Relaxed structures: ScZrCo2In

Hydrostatic pressure was applied to ScZrCo2In. The atoms and the lattice relaxed at each pressure.

ScZrCo2In (Cmmm), at 2.5 GPa, relaxed in LDA (VASP):
{"group": "Cmmm", "cell": {"a": 9.629, "b": 9.901, "c": 3.266}, "sites": [["Co", "4g", 0.1212, 0, 0], ["Co", "4i", 0, 0.3756, 0], ["In", "4e", 0.25, 0.25, 0], ["Sc", "4j", 0, 0.1733, 0.5], ["Zr", "4h", 0.1731, 0.5, 0.5]]}

ScZrCo2In (Cmmm), at 5 GPa, relaxed in LDA (VASP) (doubtful):
{"group": "Cmmm", "cell": {"a": 9.597, "b": 9.857, "c": 3.239}, "sites": [["Co", "4g", 0.1216, 0, 0], ["Co", "4i", 0, 0.3748, 0], ["In", "4e", 0.25, 0.25, 0], ["Sc", "4j", 0, 0.173, 0.5], ["Zr", "4h", 0.1729, 0.5, 0.5]]}

ScZrCo2In (Cmmm), at 7.5 GPa, relaxed in LDA (VASP) (doubtful):
{"group": "Cmmm", "cell": {"a": 9.567, "b": 9.816, "c": 3.214}, "sites": [["Co", "4g", 0.122, 0, 0], ["Co", "4i", 0, 0.3741, 0], ["In", "4e", 0.25, 0.25, 0], ["Sc", "4j", 0, 0.1727, 0.5], ["Zr", "4h", 0.1727, 0.5, 0.5]]}
